Tetragonal HfPd5Al4 from first principles

This crystal was derived from ScPd5Al4 (P4/mmm) by replacing Sc by Hf.

Method
We optimised the atoms and lattice with plane-wave r2SCAN in our DFT code, keeping the symmetry. For comparison we relaxed it with the hybrid HSE06 (our DFT code), PBEsol (our DFT code) and the machine-learned potential PET-OMat-S.

Computing times, on virtual CPUs of a shared AMD EPYC server
Method | k-points | One run
r2SCAN (our DFT code) | 11×11×2 | 62 s on 1 CPU
r2SCAN (VASP) | 11×11×2 | not given
PBEsol (our DFT code) | 11×11×2 | 28 s on 1 CPU
r2SCAN+SOC (our DFT code) | 11×11×2 | 69 s on 2 CPUs
HSE03 (our DFT code) | 10×10×2 | 50 s on 6 CPUs
HSE06 (our DFT code) | 10×10×2 | 44 s on 6 CPUs
PET-OMat-S | n/a | under 1 s on 1 CPU
One run is the wall time to compute the 10-atom cell from scratch, at fixed geometry with those k-points, plus any analysis of its bands, orbitals and charges, which differs between methods.

HSE06 tends to make a metal's bands too wide and its moments too large, so a GGA is often nearer to measurement. The density of states is a broadened average over interpolated bands, and can be 20% or more from the value at the Fermi level itself.

Properties
Formation energy (eV/atom): r2SCAN gives −0.843, HSE06 gives −0.975, PBEsol gives −0.848, PET-OMat-S gives −0.829
Volume per atom (Å³): r2SCAN gives 14.91, HSE06 gives 14.94, PBEsol gives 14.72, PET-OMat-S gives 15.23
Bulk modulus (GPa): PBEsol gives 169, PET-OMat-S gives 146
Density of states at E_F (states/eV per atom): r2SCAN gives 0.48, HSE06 gives 0.38, PBEsol gives 0.49
Highest phonon at Γ (cm⁻¹): PBEsol gives 324, PET-OMat-S gives 298

It has no band gap in r2SCAN. It has none in HSE03 or HSE06 either.

Stability
At 0 K, r2SCAN finds almost no stiffness against one strain, though PBEsol finds no imaginary vibration at the zone centre.

Structure
The crystal is tetragonal (P4/mmm). Its primitive cell in POSCAR format:
HfPd5Al4
1.0
3.0529 0 0
0 3.0529 0
0 0 15.9979
Al Hf Pd
4 1 5
Direct
0 0 0.2142
0 0 0.7858
0 0 0.4054
0 0 0.5946
0 0 0
0.5 0.5 0.5
0.5 0.5 0.1224
0.5 0.5 0.8776
0.5 0.5 0.31
0.5 0.5 0.69